Relaxed structures: Sr

In pure Sr, a fraction x of the Sr atoms was replaced by Ba. Every composition used one cell of 4 atoms, and the atoms and the lattice relaxed.

Sr (Im-3m), relaxed in PBE+D4 (CP2K):
{"group": "Im-3m", "cell": {"a": 4.815}, "sites": [["Sr", "2a", 0, 0, 0]]}

BaSr3 (Fm-3m), relaxed in PBE (our DFT code):
{"group": "Fm-3m", "cell": {"a": 9.656}, "sites": [["Ba", "4a", 0, 0, 0], ["Sr", "4b", 0, 0, 0.5], ["Sr", "8c", 0.25, 0.25, 0.25]]}

BaSr (Pm-3m), relaxed in PBE (our DFT code):
{"group": "Pm-3m", "cell": {"a": 4.903}, "sites": [["Ba", "1b", 0.5, 0.5, 0.5], ["Sr", "1a", 0, 0, 0]]}

BaSr (Pm-3m), relaxed in PBE+D4 (CP2K):
{"group": "Pm-3m", "cell": {"a": 4.929}, "sites": [["Ba", "1b", 0.5, 0.5, 0.5], ["Sr", "1a", 0, 0, 0]]}

Ba3Sr (Fm-3m), relaxed in PBE (our DFT code):
{"group": "Fm-3m", "cell": {"a": 9.915}, "sites": [["Ba", "4a", 0, 0, 0], ["Ba", "8c", 0.25, 0.25, 0.25], ["Sr", "4b", 0, 0, 0.5]]}

Ba (Im-3m), relaxed in PBE (our DFT code):
{"group": "Im-3m", "cell": {"a": 5.019}, "sites": [["Ba", "2a", 0, 0, 0]]}

Ba (Im-3m), relaxed in LDA (VASP):
{"group": "Im-3m", "cell": {"a": 4.748}, "sites": [["Ba", "2a", 0, 0, 0]]}

Ba (Im-3m), relaxed in PBE+D4 (CP2K):
{"group": "Im-3m", "cell": {"a": 5.01}, "sites": [["Ba", "2a", 0, 0, 0]]}
